Relaxed structures from a DFT study of interstitial Ni in Ta3N5 (Cmcm)

They can include metastable forms and reference structures, such as a clean host or a free molecule. Learned potentials proposed many of the starting structures, and made any amorphous part.

A periodic cell (N50NiTa30, charge +2), relaxed in r2SCAN:
81
Lattice="0 -10.2616 0 0 0 10.2984 -9.6807 -5.1308 0" pbc="T T T"
Ta -7.807 -11.687 0.583
Ta -3.798 -11.688 0.578
Ta -9.652 -6.503 0.609
Ta -1.958 -6.505 0.616
Ta -5.806 -6.497 0.682
N -7.741 -7.116 0.759
N -3.881 -7.113 0.754
N -0.038 -7.112 0.765
N -1.898 -1.986 0.768
N -5.805 -11.933 0.851
Ni -5.81 -9.882 0.882
N -9.672 -14.915 1.216
N -7.686 -9.786 1.191
N -3.93 -9.789 1.19
N -1.95 -4.654 1.216
N -5.803 -4.572 1.166
N -7.758 -12.71 2.55
Ta -0.019 -8.262 2.575
Ta -7.773 -8.208 2.598
Ta -3.867 -8.21 2.596
N -9.679 -7.571 2.583
N -1.949 -7.585 2.572
N -5.816 -7.51 2.585
Ta -5.819 -3.102 2.598
Ta -1.94 -3.131 2.577
N -3.866 -2.446 2.555
N -7.765 -9.779 3.901
N -3.845 -9.779 3.899
N -0.012 -9.788 3.922
N -1.915 -4.66 3.923
N -5.814 -4.646 3.914
N -5.812 -12.236 4.385
N -7.745 -7.098 4.385
N -3.877 -7.099 4.381
N -0.008 -7.111 4.381
N -1.936 -1.983 4.385
Ta -7.758 -11.636 4.511
Ta -3.861 -11.637 4.508
Ta -5.809 -6.497 4.526
Ta -1.931 -6.499 4.54
Ta -0.008 -1.369 4.534
Ta -7.74 -8.905 5.741
Ta -3.869 -8.908 5.739
Ta -5.806 -3.741 5.75
Ta -0.003 -8.898 5.761
Ta -1.928 -3.767 5.762
N -7.745 -13.428 5.894
N -9.664 -8.3 5.918
N -5.803 -8.289 5.887
N -1.943 -8.301 5.921
N -3.864 -3.166 5.892
N -7.716 -10.752 6.347
N -3.905 -10.753 6.346
N -5.794 -5.613 6.38
N -1.937 -5.62 6.371
N -0.01 -0.487 6.372
N -9.668 -12.971 7.72
N -5.802 -12.971 7.705
Ta -7.741 -12.277 7.697
Ta -3.852 -12.278 7.695
N -7.715 -7.837 7.744
N -3.889 -7.836 7.743
Ta -1.908 -7.15 7.716
Ta -5.798 -7.119 7.66
N -1.934 -2.709 7.719
Ta -0.005 -2.017 7.71
N -7.87 -10.759 9.034
N -3.735 -10.759 9.032
N -5.818 -5.665 9.075
N -9.643 -5.621 9.064
N -1.955 -5.624 9.065
N -1.909 -8.295 9.534
N -0.023 -3.165 9.531
N -7.719 -13.407 9.564
Ta -7.805 -8.904 9.586
Ta -3.814 -8.907 9.585
Ta -5.812 -3.831 9.587
N -3.893 -3.147 9.558
Ta -9.672 -14.04 9.673
N -5.804 -8.419 9.719
Ta -1.949 -3.783 9.673

A periodic cell (N50NiTa30, charge +2, atomic moments summing to 1.8 μB), relaxed in r2SCAN:
81
Lattice="0 -10.2616 0 0 0 10.2984 -9.6807 -5.1308 0" pbc="T T T"
Ta -7.74 -11.648 0.58
Ta -3.841 -11.63 0.598
Ta -9.661 -6.53 0.602
Ta -5.817 -6.529 0.597
Ta -1.96 -6.496 0.602
N -7.742 -7.155 0.746
N -3.89 -7.099 0.749
N -5.796 -12.235 0.773
N -0.011 -7.106 0.777
N -1.915 -1.964 0.751
N -7.747 -9.817 1.212
N -3.866 -9.784 1.211
N -1.945 -4.65 1.212
N -9.45 -14.927 1.258
N -6.031 -4.666 1.258
Ta -5.738 -13.296 2.565
N -7.745 -12.847 2.565
Ta -7.75 -8.313 2.568
Ta -3.91 -8.261 2.565
Ta -0.083 -8.164 2.563
N -9.66 -7.573 2.567
N -5.83 -7.576 2.567
N -1.99 -7.562 2.565
Ni -7.747 -4.755 2.577
Ta -1.914 -3.126 2.567
N -3.822 -2.437 2.567
N -9.435 -14.926 3.883
N -7.737 -9.814 3.928
N -3.859 -9.782 3.923
N -6.041 -4.664 3.88
N -1.937 -4.65 3.924
N -5.798 -12.235 4.357
N -7.743 -7.151 4.384
N -3.89 -7.099 4.381
N -0.011 -7.106 4.351
N -1.919 -1.964 4.38
Ta -3.845 -11.627 4.536
Ta -9.665 -6.53 4.536
Ta -5.819 -6.53 4.538
Ta -1.961 -6.497 4.534
Ta -7.743 -11.646 4.557
Ta -9.672 -14.031 5.773
Ta -7.742 -8.901 5.777
Ta -3.867 -8.901 5.763
Ta -5.815 -3.766 5.77
Ta -1.936 -3.769 5.765
N -7.741 -13.419 5.909
N -9.674 -8.29 5.909
N -5.805 -8.292 5.909
N -1.923 -8.299 5.886
N -3.876 -3.171 5.89
N -7.75 -10.764 6.37
N -3.879 -10.754 6.371
N -5.756 -5.613 6.356
N -1.928 -5.622 6.37
N -0.056 -0.484 6.355
N -9.672 -13.009 7.718
N -5.808 -13.004 7.718
Ta -7.732 -12.3 7.72
Ta -3.856 -12.289 7.717
N -7.739 -7.83 7.717
N -3.858 -7.836 7.716
Ta -1.927 -7.157 7.717
Ta -5.783 -7.149 7.717
N -1.938 -2.706 7.716
Ta 0 -2.019 7.719
N -7.739 -10.764 9.066
N -3.87 -10.753 9.061
N -5.761 -5.614 9.076
N -1.925 -5.623 9.06
N -0.043 -0.484 9.077
N -7.742 -13.423 9.53
N -9.677 -8.294 9.523
N -5.806 -8.294 9.524
N -1.925 -8.302 9.548
N -3.876 -3.172 9.545
Ta -9.676 -14.028 9.656
Ta -7.745 -8.899 9.659
Ta -3.87 -8.899 9.668
Ta -5.816 -3.765 9.66
Ta -1.938 -3.77 9.666

A periodic cell (N50NiTa30, charge +4), relaxed in r2SCAN:
81
Lattice="0 -10.2616 0 0 0 10.2984 -9.6807 -5.1308 0" pbc="T T T"
Ta -0.095 -1.447 0.438
Ta -7.734 -11.691 0.619
Ta -3.887 -11.636 0.579
Ta -5.765 -6.493 0.62
Ta -1.937 -6.516 0.632
N -9.678 -12.323 0.74
N -5.808 -12.249 0.753
N -3.86 -7.112 0.759
N -1.958 -1.972 0.76
N -7.784 -6.881 1.02
N -7.764 -9.79 1.149
N -3.853 -9.8 1.208
N -5.807 -4.655 1.227
N -1.9 -4.652 1.21
N -9.526 -14.984 1.282
Ta -9.676 -13.35 2.569
N -7.742 -12.65 2.567
Ta -7.62 -8.394 2.566
Ta -3.84 -8.3 2.567
N -5.768 -7.687 2.563
N -1.918 -7.551 2.567
N -9.627 -7.492 2.566
Ni -8.533 -5.834 2.561
Ta -5.795 -3.121 2.566
Ta -1.963 -3.102 2.563
N -3.863 -2.502 2.565
N -9.509 -14.982 3.858
N -3.843 -9.801 3.927
N -5.816 -4.656 3.904
N -1.898 -4.654 3.92
N -7.778 -9.791 3.98
N -7.78 -6.905 4.132
N -9.679 -12.314 4.391
N -5.806 -12.249 4.376
N -3.862 -7.112 4.37
N -1.955 -1.979 4.368
Ta -7.737 -11.688 4.516
Ta -5.769 -6.495 4.519
Ta -1.939 -6.517 4.508
Ta -3.887 -11.639 4.551
Ta -0.09 -1.447 4.691
Ta -7.732 -8.999 5.832
Ta -3.891 -8.902 5.754
Ta -0.003 -8.878 5.8
Ta -5.789 -3.773 5.766
Ta -1.949 -3.819 5.767
N -7.733 -13.422 5.894
N -9.65 -8.284 5.88
N -5.851 -8.275 5.859
N -1.942 -8.316 5.896
N -3.857 -3.189 5.903
N -7.716 -10.793 6.399
N -3.908 -10.758 6.368
N -5.815 -5.63 6.354
N -1.921 -5.648 6.374
N -0.088 -0.475 6.402
N -9.678 -13.071 7.716
N -5.786 -12.999 7.714
Ta -7.696 -12.351 7.714
Ta -3.845 -12.292 7.715
N -7.751 -7.857 7.714
N -3.901 -7.849 7.718
Ta -1.972 -7.185 7.717
Ta -5.826 -7.144 7.717
N -1.915 -2.729 7.717
Ta -0.001 -2.04 7.714
N -7.744 -10.796 9.026
N -0.055 -0.475 9.028
N -3.901 -10.756 9.058
N -5.81 -5.632 9.079
N -1.923 -5.649 9.059
N -7.732 -13.422 9.538
N -1.941 -8.319 9.537
N -3.86 -3.185 9.531
Ta -7.737 -9.004 9.592
Ta -0.002 -8.873 9.629
N -9.65 -8.282 9.554
N -5.858 -8.277 9.581
Ta -3.893 -8.9 9.678
Ta -5.792 -3.774 9.665
Ta -1.955 -3.817 9.655

A periodic cell (N50NiTa30), relaxed in r2SCAN:
81
Lattice="0 -10.2616 0 0 0 10.2984 -9.6807 -5.1308 0" pbc="T T T"
Ta -7.71 -11.631 0.62
Ta -3.899 -11.633 0.617
Ta -5.808 -6.52 0.596
Ta -1.922 -6.488 0.618
Ta -0.013 -1.353 0.616
N -5.808 -12.321 0.732
N -9.657 -12.214 0.755
N -7.772 -7.08 0.755
N -3.855 -7.074 0.757
N -1.964 -1.961 0.755
Ni -5.811 -9.304 1.147
N -7.761 -9.779 1.247
N -3.865 -9.779 1.243
N -0.006 -9.763 1.227
N -5.818 -4.676 1.231
N -1.936 -4.635 1.229
N -5.817 -7.699 2.524
Ta -9.679 -13.355 2.564
N -7.732 -12.681 2.574
Ta -7.787 -8.217 2.598
Ta -3.853 -8.219 2.598
N -1.91 -7.53 2.573
Ta -5.82 -3.14 2.569
Ta -1.959 -3.096 2.567
N -3.895 -2.418 2.576
N -0.041 -2.391 2.579
N -9.678 -14.895 3.922
N -7.777 -9.769 3.933
N -3.832 -9.769 3.932
N -5.807 -4.668 3.923
N -1.934 -4.635 3.923
N -9.675 -12.22 4.39
N -5.813 -12.249 4.396
N -7.752 -7.082 4.387
N -3.874 -7.08 4.385
N -1.949 -1.959 4.393
Ta -7.742 -11.625 4.534
Ta -3.877 -11.625 4.532
Ta -1.925 -6.482 4.531
Ta -0.015 -1.35 4.529
Ta -5.811 -6.496 4.572
Ta -7.747 -8.891 5.766
Ta -3.865 -8.894 5.766
Ta -0.003 -8.882 5.764
Ta -5.808 -3.743 5.765
Ta -1.931 -3.75 5.765
N -7.743 -13.419 5.908
N -9.676 -8.279 5.913
N -5.803 -8.298 5.918
N -1.933 -8.279 5.915
N -3.869 -3.158 5.905
N -7.722 -10.74 6.376
N -3.899 -10.74 6.374
N -5.812 -5.626 6.372
N -1.924 -5.6 6.374
N -0.016 -0.469 6.375
N -5.801 -12.987 7.71
N -9.671 -12.947 7.719
Ta -7.727 -12.281 7.722
Ta -3.861 -12.281 7.723
N -7.744 -7.824 7.732
N -3.861 -7.822 7.732
Ta -5.794 -7.149 7.732
Ta -1.909 -7.132 7.727
N -1.933 -2.687 7.716
Ta -0.001 -2.002 7.725
N -7.762 -10.748 9.065
N -3.853 -10.746 9.06
N -5.8 -5.634 9.06
N -1.921 -5.601 9.07
N -0.011 -0.468 9.071
N -7.736 -13.427 9.526
N -1.915 -8.274 9.543
N -3.876 -3.165 9.525
N -0.018 -3.143 9.539
Ta -7.773 -8.89 9.638
Ta -3.85 -8.89 9.637
N -5.808 -8.352 9.565
Ta -9.674 -14.01 9.682
Ta -5.811 -3.772 9.678
Ta -1.945 -3.75 9.686

A periodic cell (N50NiTa30, charge +1, atomic moments summing to 0.9 μB), relaxed in r2SCAN:
81
Lattice="0 -10.2616 0 0 0 10.2984 -9.6807 -5.1308 0" pbc="T T T"
Ta -7.743 -11.655 0.596
Ta -3.859 -11.657 0.591
Ta -5.805 -6.497 0.631
Ta -1.929 -6.489 0.627
Ta 0 -1.352 0.621
N -5.806 -12.262 0.753
N -9.67 -12.217 0.759
N -7.76 -7.097 0.756
N -3.862 -7.091 0.757
N -1.945 -1.96 0.761
Ni -5.812 -9.447 1.097
N -7.731 -9.78 1.238
N -3.896 -9.781 1.235
N 0 -9.763 1.225
N -5.808 -4.656 1.229
N -1.943 -4.635 1.224
N -5.813 -7.654 2.541
Ta -9.678 -13.364 2.575
N -7.738 -12.683 2.574
Ta -7.79 -8.206 2.597
Ta -3.847 -8.207 2.596
N -1.913 -7.535 2.573
Ta -5.817 -3.124 2.579
Ta -1.956 -3.103 2.575
N -3.882 -2.422 2.577
N -0.029 -2.397 2.579
N -7.767 -9.767 3.926
N -3.843 -9.767 3.926
N -0.001 -9.766 3.926
N -5.812 -4.66 3.929
N -1.923 -4.636 3.925
N -9.679 -12.222 4.393
N -5.811 -12.246 4.394
N -7.746 -7.084 4.384
N -3.875 -7.082 4.379
N -1.943 -1.962 4.395
Ta -7.747 -11.625 4.526
Ta -3.87 -11.626 4.523
Ta -1.926 -6.481 4.536
Ta -0.011 -1.352 4.533
Ta -5.809 -6.491 4.574
Ta -7.745 -8.893 5.759
Ta -3.871 -8.893 5.76
Ta -0.006 -8.879 5.766
Ta -5.809 -3.738 5.763
Ta -1.93 -3.749 5.766
N -7.745 -13.418 5.907
N -9.671 -8.279 5.917
N -5.807 -8.286 5.919
N -1.942 -8.279 5.92
N -3.869 -3.156 5.904
N -7.721 -10.739 6.369
N -3.903 -10.738 6.368
N -5.803 -5.62 6.385
N -1.934 -5.601 6.375
N -0.014 -0.469 6.375
N -5.806 -12.977 7.717
N -9.675 -12.947 7.72
Ta -7.736 -12.273 7.71
Ta -3.86 -12.275 7.707
N -7.738 -7.824 7.75
Ta -5.8 -7.13 7.728
Ta -1.91 -7.128 7.723
N -1.937 -2.686 7.715
Ta -0.008 -1.997 7.72
N -3.874 -7.823 7.75
N -7.796 -10.744 9.061
N -3.812 -10.745 9.058
N -9.678 -5.603 9.072
N -5.815 -5.633 9.081
N -1.929 -5.604 9.072
N -7.736 -13.414 9.535
N -1.911 -8.276 9.541
N -3.879 -3.153 9.532
N -0.027 -3.145 9.536
Ta -7.801 -8.883 9.616
Ta -3.825 -8.885 9.615
N -5.807 -8.382 9.614
Ta -9.674 -14.019 9.678
Ta -5.814 -3.765 9.672
Ta -1.951 -3.761 9.678

A periodic cell (N50NiTa30, charge +3, atomic moments summing to 0.9 μB), relaxed in r2SCAN:
81
Lattice="0 -10.2616 0 0 0 10.2984 -9.6807 -5.1308 0" pbc="T T T"
Ta -7.835 -11.692 0.571
Ta -3.77 -11.688 0.566
Ta -9.65 -6.497 0.611
Ta -1.957 -6.497 0.614
Ta -5.803 -6.497 0.712
N -5.804 -11.846 0.837
N -7.746 -7.119 0.763
N -3.874 -7.109 0.761
N -0.038 -7.113 0.762
N -1.896 -1.988 0.767
Ni -5.808 -9.865 0.99
N -5.803 -4.562 1.136
N -9.67 -14.911 1.211
N -7.688 -9.79 1.206
N -3.913 -9.79 1.205
N -1.949 -4.65 1.212
N -7.747 -12.712 2.536
N -3.873 -2.45 2.54
Ta -0.006 -8.269 2.577
Ta -7.81 -8.204 2.614
Ta -3.822 -8.205 2.612
N -5.812 -7.591 2.558
N -1.928 -7.576 2.573
Ta -5.816 -3.123 2.603
Ta -1.948 -3.138 2.578
N -0.013 -2.431 2.584
N -7.778 -9.778 3.903
N -3.834 -9.778 3.903
N -0.013 -9.786 3.925
N -5.815 -4.652 3.895
N -1.911 -4.658 3.925
N -5.811 -12.249 4.375
N -7.747 -7.093 4.377
N -3.872 -7.094 4.374
N 0 -7.113 4.381
N -1.941 -1.983 4.384
Ta -7.758 -11.639 4.504
Ta -3.86 -11.639 4.505
Ta -5.808 -6.505 4.51
Ta -1.919 -6.495 4.543
Ta -0.017 -1.364 4.537
Ta -7.744 -8.909 5.742
Ta -3.868 -8.909 5.742
Ta -5.809 -3.731 5.742
Ta -0.003 -8.894 5.763
Ta -1.93 -3.762 5.763
N -7.744 -13.424 5.892
N -9.664 -8.294 5.924
N -5.805 -8.288 5.874
N -1.946 -8.297 5.927
N -3.868 -3.163 5.891
N -7.711 -10.752 6.343
N -3.912 -10.753 6.344
N -5.796 -5.62 6.353
N -1.937 -5.616 6.372
N -0.012 -0.484 6.374
Ta -5.798 -7.108 7.626
N -9.666 -12.959 7.721
N -5.805 -12.983 7.694
Ta -7.741 -12.266 7.692
Ta -3.857 -12.269 7.69
Ta -1.904 -7.141 7.711
N -1.942 -2.699 7.719
Ta -0.017 -2.01 7.706
N -7.705 -7.845 7.763
N -3.903 -7.84 7.759
N -7.874 -10.753 9.04
N -3.731 -10.753 9.038
N -5.82 -5.709 9.09
N -9.643 -5.62 9.064
N -1.964 -5.621 9.063
N -1.903 -8.29 9.531
Ta -5.814 -3.856 9.546
N -0.033 -3.163 9.528
N -7.709 -13.401 9.569
Ta -7.833 -8.894 9.579
Ta -3.792 -8.899 9.583
N -3.906 -3.14 9.563
Ta -9.668 -14.042 9.664
Ta -1.958 -3.783 9.666
N -5.804 -8.505 9.785

A periodic cell (N50NiTa30, charge +3, atomic moments summing to 2.6 μB), relaxed in r2SCAN:
81
Lattice="0 -10.2616 0 0 0 10.2984 -9.6807 -5.1308 0" pbc="T T T"
Ta -7.809 -11.7 0.583
Ta -3.796 -11.699 0.576
Ta -9.662 -6.501 0.616
Ta -1.946 -6.501 0.621
N -7.745 -7.134 0.75
N -3.876 -7.129 0.746
Ta -5.805 -6.498 0.66
N -5.805 -12.014 0.765
N -0.032 -7.117 0.758
N -1.902 -1.994 0.762
Ni -5.807 -9.847 1.053
N -9.667 -14.914 1.215
N -7.712 -9.793 1.231
N -3.902 -9.793 1.23
N -1.959 -4.654 1.216
N -5.804 -4.599 1.17
N -7.742 -12.701 2.541
N -5.811 -7.584 2.546
N -3.877 -2.435 2.547
Ta -0.005 -8.261 2.574
Ta -7.797 -8.21 2.598
Ta -3.833 -8.209 2.596
N -1.926 -7.561 2.572
Ta -5.814 -3.131 2.589
Ta -1.945 -3.129 2.573
N -0.014 -2.422 2.579
N -7.749 -9.777 3.905
N -3.853 -9.775 3.905
N -0.004 -9.783 3.922
N -5.809 -4.655 3.909
N -1.911 -4.653 3.921
N -5.811 -12.252 4.376
N -9.678 -12.242 4.379
N -7.745 -7.098 4.38
N -3.873 -7.097 4.377
N -1.943 -1.981 4.38
Ta -7.751 -11.639 4.511
Ta -3.867 -11.641 4.506
Ta -5.806 -6.501 4.537
Ta -1.925 -6.494 4.531
Ta -0.013 -1.366 4.528
Ta -7.742 -8.902 5.744
Ta -3.869 -8.903 5.743
Ta -0.003 -8.895 5.764
Ta -1.928 -3.763 5.763
Ta -5.808 -3.746 5.758
N -7.744 -13.423 5.899
N -9.666 -8.291 5.916
N -5.805 -8.285 5.902
N -1.943 -8.293 5.917
N -3.867 -3.159 5.895
N -7.725 -10.75 6.349
N -3.905 -10.748 6.35
N -5.803 -5.625 6.369
N -1.934 -5.616 6.37
N -0.021 -0.484 6.37
N -9.67 -12.96 7.717
N -5.805 -12.972 7.707
Ta -7.741 -12.268 7.695
Ta -3.86 -12.267 7.693
Ta -5.802 -7.138 7.691
Ta -1.901 -7.138 7.712
N -1.94 -2.702 7.716
Ta -0.022 -2.008 7.709
N -7.728 -7.848 7.75
N -3.882 -7.843 7.752
N -7.846 -10.746 9.053
N -3.757 -10.747 9.052
N -5.815 -5.657 9.068
N -9.652 -5.622 9.065
N -1.95 -5.623 9.067
N -1.905 -8.296 9.531
N -0.029 -3.162 9.528
N -3.887 -3.141 9.546
N -7.726 -13.402 9.551
Ta -7.821 -8.88 9.572
Ta -3.8 -8.88 9.572
Ta -5.812 -3.81 9.6
Ta -9.672 -14.041 9.666
N -5.806 -8.415 9.654
Ta -1.95 -3.779 9.666

A periodic cell (N50NiTa30, charge +4), relaxed in r2SCAN:
81
Lattice="0 -10.2616 0 0 0 10.2984 -9.6807 -5.1308 0" pbc="T T T"
Ta -7.759 -11.651 0.611
Ta -3.862 -11.651 0.612
Ta -9.677 -6.524 0.635
Ta -5.807 -6.527 0.628
Ta -1.942 -6.518 0.628
N -5.813 -12.24 0.769
N -7.737 -7.135 0.792
N -3.881 -7.134 0.791
N -0.011 -7.117 0.79
N -1.934 -1.988 0.784
N -0.007 -9.798 1.231
N -5.799 -4.657 1.229
N -1.941 -4.667 1.231
N -7.783 -9.806 1.256
N -3.844 -9.806 1.254
Ta -5.814 -3.17 2.534
N -7.753 -12.739 2.594
Ta -7.727 -8.288 2.576
Ta -3.908 -8.292 2.578
Ta -0.061 -8.296 2.558
N -9.649 -7.62 2.593
N -1.979 -7.632 2.602
N -5.813 -7.526 2.602
Ta -1.898 -3.162 2.558
N -3.869 -2.467 2.594
N -9.639 -14.916 3.945
N -1.973 -4.655 3.945
N -7.406 -9.834 4.002
N -4.208 -9.831 4.004
N -5.797 -4.617 3.958
N -5.809 -12.15 4.432
Ta -7.829 -11.765 4.425
Ta -3.784 -11.763 4.434
N -0.053 -7.086 4.384
N -1.887 -1.96 4.379
N -7.74 -7.18 4.452
N -3.888 -7.173 4.456
Ta -9.648 -6.495 4.529
Ta -5.807 -6.497 4.486
Ta -1.969 -6.498 4.526
Ni -5.811 -10.276 5.164
Ta -9.652 -14.051 5.8
Ta -5.816 -3.79 5.843
Ta -1.974 -3.787 5.796
N -7.735 -13.373 5.87
Ta -7.837 -8.782 5.889
Ta -3.791 -8.782 5.9
N -5.811 -8.386 5.902
N -1.888 -8.333 5.945
N -3.883 -3.104 5.877
N -0.053 -3.198 5.95
N -7.404 -10.715 6.324
N -4.222 -10.712 6.327
N -5.825 -5.666 6.372
N -9.649 -5.632 6.382
N -1.984 -5.631 6.379
N -5.809 -13.021 7.726
N -9.643 -12.916 7.723
Ta -7.713 -12.252 7.747
N -7.755 -7.821 7.736
N -3.867 -7.809 7.734
N -1.974 -2.664 7.733
Ta -3.896 -12.258 7.751
Ta -5.808 -7.121 7.785
Ta -1.881 -7.12 7.767
Ta -0.043 -1.992 7.771
N -7.78 -10.74 9.072
N -3.836 -10.739 9.073
N -5.823 -5.629 9.096
N -1.934 -5.617 9.095
N -0.001 -0.486 9.096
N -7.742 -13.411 9.536
N -1.929 -8.297 9.538
N -3.885 -3.151 9.533
N -0.01 -3.166 9.545
N -5.809 -8.305 9.558
Ta -9.679 -14.027 9.698
Ta -7.761 -8.893 9.713
Ta -3.863 -8.892 9.715
Ta -5.816 -3.759 9.694
Ta -1.945 -3.762 9.693

A periodic cell (N50NiTa30, charge +4, atomic moments summing to 1.7 μB), relaxed in r2SCAN:
81
Lattice="0 -10.2616 0 0 0 10.2984 -9.6807 -5.1308 0" pbc="T T T"
Ta -7.754 -11.656 0.606
Ta -3.87 -11.655 0.611
Ta -5.814 -6.517 0.627
Ta -1.944 -6.52 0.631
Ta -0.001 -1.391 0.633
N -5.815 -12.24 0.778
N -7.743 -7.133 0.789
N -3.885 -7.139 0.792
N -0.014 -7.116 0.783
N -1.936 -1.988 0.781
N -0.011 -9.798 1.232
N -5.798 -4.662 1.232
N -1.934 -4.668 1.233
N -7.774 -9.807 1.252
N -3.85 -9.809 1.261
N -7.767 -12.732 2.573
Ta -7.722 -8.289 2.576
Ta -3.923 -8.293 2.58
Ta -0.065 -8.29 2.558
N -9.651 -7.609 2.592
N -1.985 -7.626 2.602
N -5.819 -7.527 2.603
Ta -5.816 -3.159 2.56
Ta -1.895 -3.159 2.558
N -3.863 -2.465 2.582
N -9.647 -14.917 3.947
N -5.798 -4.653 3.941
N -1.966 -4.66 3.944
N -7.427 -9.822 4.001
N -4.24 -9.825 4.015
N -5.812 -12.248 4.383
Ta -7.809 -11.759 4.397
Ta -3.805 -11.76 4.423
N -7.743 -7.191 4.449
N -0.046 -7.089 4.387
N -1.895 -1.964 4.38
N -3.889 -7.191 4.453
Ta -9.654 -6.499 4.529
Ta -5.809 -6.509 4.521
Ta -1.966 -6.505 4.525
Ni -5.811 -10.275 5.163
Ta -9.656 -14.04 5.802
Ta -5.813 -3.775 5.805
Ta -1.967 -3.787 5.798
N -7.733 -13.355 5.873
Ta -7.816 -8.786 5.903
Ta -3.814 -8.788 5.929
N -5.81 -8.295 5.944
N -1.896 -8.328 5.941
N -0.045 -3.192 5.948
N -3.878 -3.094 5.878
N -7.38 -10.721 6.312
N -4.198 -10.724 6.327
N -9.655 -5.625 6.382
N -5.824 -5.63 6.387
N -1.976 -5.63 6.381
N -5.803 -13.019 7.724
N -9.637 -12.921 7.725
Ta -7.699 -12.253 7.746
N -7.759 -7.82 7.745
N -1.97 -2.676 7.734
Ta -3.9 -12.257 7.75
N -3.854 -7.814 7.754
Ta -5.806 -7.126 7.766
Ta -1.877 -7.126 7.77
Ta -0.045 -1.996 7.769
N -7.773 -10.737 9.066
N -3.848 -10.739 9.075
N -5.824 -5.622 9.095
N -1.93 -5.618 9.096
N -0.006 -0.486 9.094
N -7.737 -13.407 9.534
N -5.806 -8.305 9.549
N -1.927 -8.3 9.544
N -3.879 -3.151 9.537
N -0.005 -3.166 9.546
Ta -9.678 -14.027 9.697
Ta -7.751 -8.89 9.715
Ta -3.868 -8.89 9.72
Ta -5.809 -3.767 9.699
Ta -1.941 -3.763 9.693

A periodic cell (N50NiTa30, charge +3, atomic moments summing to 0.9 μB), relaxed in r2SCAN:
81
Lattice="0 -10.2616 0 0 0 10.2984 -9.6807 -5.1308 0" pbc="T T T"
Ta -7.751 -11.609 0.611
Ta -3.855 -11.612 0.609
Ta -5.805 -6.534 0.618
Ta -1.93 -6.493 0.628
Ta -0.001 -1.362 0.627
N -9.676 -12.232 0.771
N -5.808 -12.217 0.769
N -7.745 -7.101 0.763
N -3.868 -7.101 0.767
N -1.938 -1.968 0.766
N -7.713 -9.771 1.218
N -3.901 -9.773 1.217
N -0.011 -9.773 1.237
N -5.811 -4.641 1.232
N -1.927 -4.643 1.236
Ta -5.815 -13.333 2.566
N -7.753 -12.667 2.587
Ta -7.757 -8.263 2.561
Ta -3.876 -8.265 2.56
Ta -0.029 -8.252 2.568
N -9.67 -7.561 2.591
N -5.809 -7.554 2.561
N -1.948 -7.558 2.596
Ta -1.916 -3.124 2.57
N -3.863 -2.402 2.586
N -9.631 -14.903 3.931
N -7.818 -9.794 3.922
N -3.793 -9.793 3.922
N -5.792 -4.618 3.892
N -1.961 -4.642 3.93
N -5.806 -12.263 4.398
Ta -7.776 -11.662 4.442
Ta -3.832 -11.661 4.434
N -7.708 -7.135 4.423
N -3.907 -7.136 4.43
N -0.005 -7.084 4.402
Ta -5.803 -6.427 4.422
N -1.925 -1.958 4.4
Ta -9.672 -6.485 4.53
Ta -1.939 -6.487 4.525
Ta -7.816 -8.828 5.733
Ta -3.796 -8.831 5.738
Ta -9.663 -14.027 5.78
Ta -1.948 -3.766 5.782
Ta -5.804 -3.746 5.767
N -7.731 -13.397 5.931
N -1.9 -8.283 5.913
N -3.872 -3.133 5.935
N -0.026 -3.148 5.921
N -5.807 -8.663 6.056
N -5.814 -5.677 6.295
N -7.651 -10.723 6.4
N -3.968 -10.723 6.399
N -1.951 -5.613 6.372
N 0 -0.481 6.373
Ni -5.807 -10.569 6.64
N -5.804 -12.654 7.609
N -7.739 -7.798 7.715
N -3.866 -7.797 7.71
N -0.024 -7.845 7.733
Ta -9.662 -7.123 7.74
Ta -1.931 -7.121 7.74
N -1.903 -2.722 7.741
Ta -7.804 -12.301 7.785
Ta -5.795 -7.096 7.771
Ta -3.799 -2.043 7.782
N -7.811 -10.73 9.071
N -3.801 -10.731 9.068
N -5.798 -5.583 9.068
N -1.922 -5.606 9.087
N -0.001 -0.473 9.088
N -7.725 -13.43 9.521
N -5.804 -8.262 9.539
N -3.887 -3.167 9.524
N -9.675 -8.278 9.552
N -1.936 -8.279 9.55
Ta -7.761 -8.865 9.674
Ta -3.857 -8.867 9.675
Ta -0.016 -8.891 9.692
Ta -1.918 -3.762 9.688
Ta -5.808 -3.765 9.777
